Computed properties of WVN2 (P4/mmm)

This crystal was built from NbVN2 (P4/mmm; itself made from NbN by substitution) by replacing Nb by W.

Method
The geometry is from PBE (VASP, 520 eV cutoff) under symmetry constraints. Values from the machine-learned potential MACE-MPA-0 follow a separate relaxation.

Computing times, on virtual CPUs of a shared server
Method | k-points | One run
PBE (VASP) | 12×12×9 | 3.1 min on 2 CPUs
MACE-MPA-0 | n/a | under 1 s on 1 CPU
One run is the wall time to compute the 4-atom cell from scratch, at fixed geometry with those k-points, plus any analysis of its bands, orbitals and charges, which differs between methods.

A machine-learned potential finds that this structure, once disturbed, distorts and gains at least 144 meV per atom. The density of states is a broadened average over interpolated bands, and can be 20% or more from the value at the Fermi level itself. The Fermi velocity is from interpolated bands, which at times puts it 10 to 20% too low. Bulk WVN2 was computed with parallel spins. At its relaxed geometry under PBE, the lower of two antiparallel starts ends within 15 meV per magnetic atom, so the true order is left open.

Structure
The crystal is tetragonal, P4/mmm (No. 123), with a = 3.020 Å, c = 4.240 Å. Its sites are N 1a (0, 0, 0), 1d (1/2, 1/2, 1/2); V 1b (0, 0, 1/2); W 1c (1/2, 1/2, 0).

Stability
At 0 K, MACE-MPA-0 finds it unstable against strain.

Properties
Formation energy (eV/atom): PBE gives −0.383, MACE-MPA-0 gives −0.500
Spin moment per atom (μB): PBE gives 0.18
Volume per atom (Å³): PBE gives 9.67, MACE-MPA-0 gives 9.32
Density of states at E_F (states/eV per atom): PBE gives 0.73
Mean Fermi velocity (10⁵ m/s): PBE gives 4.2

It has no band gap in PBE, and the states at the Fermi level are mainly V d and W d.